Relaxed structures: Co3V2Si4

In Co3V2Si4, every V atom was replaced by Ti or Ta. Each began in the structure of Co3V2Si4, and the atoms and the lattice relaxed within its symmetry.

Co3Ti2Si4 (P-3m1), held on the lattice of Co3V2Si4, relaxed in PBEsol (VASP):
{"group": "P-3m1", "cell": {"a": 3.742, "c": 9.607}, "sites": [["Co", "1b", 0, 0, 0.5], ["Co", "2d", "1/3", "2/3", 0.1857], ["Si", "2c", 0, 0, 0.262], ["Si", "2d", "1/3", "2/3", 0.4218], ["Ti", "2d", "1/3", "2/3", 0.9049]]}
